Relaxed structures: Cd3Zn2SeTe4

In Cd3Zn2SeTe4, every Zn atom was replaced by Mg or Hg. Each began in the structure of Cd3Zn2SeTe4, and the atoms and the lattice relaxed within its symmetry.

Cd3Zn2SeTe4 (R3m), relaxed in PBEsol (our DFT code):
{"group": "R3m", "cell": {"a": 4.408, "c": 54.193}, "sites": [["Cd", "3a", 0, 0, 0.0006], ["Cd", "3a", 0, 0, 0.1987], ["Cd", "3a", 0, 0, 0.802], ["Se", "3a", 0, 0, 0.8504], ["Te", "3a", 0, 0, 0.0522], ["Te", "3a", 0, 0, 0.2507], ["Te", "3a", 0, 0, 0.4488], ["Te", "3a", 0, 0, 0.6473], ["Zn", "3a", 0, 0, 0.4004], ["Zn", "3a", 0, 0, 0.5989]]}

Cd3Zn2SeTe4 (R3m), relaxed in LDA (SIESTA):
{"group": "R3m", "cell": {"a": 4.342, "c": 53.51}, "sites": [["Cd", "3a", 0, 0, 0.1976], ["Cd", "3a", 0, 0, 0.8014], ["Cd", "3a", 0, 0, 0.9993], ["Se", "3a", 0, 0, 0.1493], ["Te", "3a", 0, 0, 0.3529], ["Te", "3a", 0, 0, 0.5511], ["Te", "3a", 0, 0, 0.7495], ["Te", "3a", 0, 0, 0.9478], ["Zn", "3a", 0, 0, 0.4014], ["Zn", "3a", 0, 0, 0.5997]]}

Cd3Mg2SeTe4 (R3m), relaxed in r2SCAN (our DFT code):
{"group": "R3m", "cell": {"a": 4.554, "c": 55.662}, "sites": [["Cd", "3a", 0, 0, 0.0003], ["Cd", "3a", 0, 0, 0.1973], ["Cd", "3a", 0, 0, 0.8029], ["Mg", "3a", 0, 0, 0.4011], ["Mg", "3a", 0, 0, 0.5983], ["Se", "3a", 0, 0, 0.8506], ["Te", "3a", 0, 0, 0.0512], ["Te", "3a", 0, 0, 0.2484], ["Te", "3a", 0, 0, 0.4513], ["Te", "3a", 0, 0, 0.6486]]}

Cd3Mg2SeTe4 (R3m), relaxed in PBEsol (our DFT code):
{"group": "R3m", "cell": {"a": 4.519, "c": 55.265}, "sites": [["Cd", "3a", 0, 0, 0.197], ["Cd", "3a", 0, 0, 0.8028], ["Cd", "3a", 0, 0, 0.9998], ["Mg", "3a", 0, 0, 0.4017], ["Mg", "3a", 0, 0, 0.5988], ["Se", "3a", 0, 0, 0.1494], ["Te", "3a", 0, 0, 0.3512], ["Te", "3a", 0, 0, 0.5484], ["Te", "3a", 0, 0, 0.7519], ["Te", "3a", 0, 0, 0.949]]}

Cd3Mg2SeTe4 (R3m), relaxed in LDA (SIESTA):
{"group": "R3m", "cell": {"a": 4.463, "c": 54.402}, "sites": [["Cd", "3a", 0, 0, 0.0001], ["Cd", "3a", 0, 0, 0.1967], ["Cd", "3a", 0, 0, 0.8032], ["Mg", "3a", 0, 0, 0.4014], ["Mg", "3a", 0, 0, 0.5982], ["Se", "3a", 0, 0, 0.8509], ["Te", "3a", 0, 0, 0.0509], ["Te", "3a", 0, 0, 0.2477], ["Te", "3a", 0, 0, 0.452], ["Te", "3a", 0, 0, 0.6489]]}

Cd3Hg2SeTe4 (R3m), relaxed in PBEsol (our DFT code):
{"group": "R3m", "cell": {"a": 4.545, "c": 55.432}, "sites": [["Cd", "3a", 0, 0, 0.0001], ["Cd", "3a", 0, 0, 0.197], ["Cd", "3a", 0, 0, 0.8034], ["Hg", "3a", 0, 0, 0.4015], ["Hg", "3a", 0, 0, 0.5983], ["Se", "3a", 0, 0, 0.1493], ["Te", "3a", 0, 0, 0.3508], ["Te", "3a", 0, 0, 0.5477], ["Te", "3a", 0, 0, 0.7525], ["Te", "3a", 0, 0, 0.9494]]}

Cd3Hg2SeTe4 (R3m), relaxed in LDA (SIESTA):
{"group": "R3m", "cell": {"a": 4.469, "c": 54.558}, "sites": [["Cd", "3a", 0, 0, 0.1965], ["Cd", "3a", 0, 0, 0.8037], ["Cd", "3a", 0, 0, 0.9999], ["Hg", "3a", 0, 0, 0.4018], ["Hg", "3a", 0, 0, 0.5984], ["Se", "3a", 0, 0, 0.149], ["Te", "3a", 0, 0, 0.3511], ["Te", "3a", 0, 0, 0.5477], ["Te", "3a", 0, 0, 0.7527], ["Te", "3a", 0, 0, 0.9493]]}
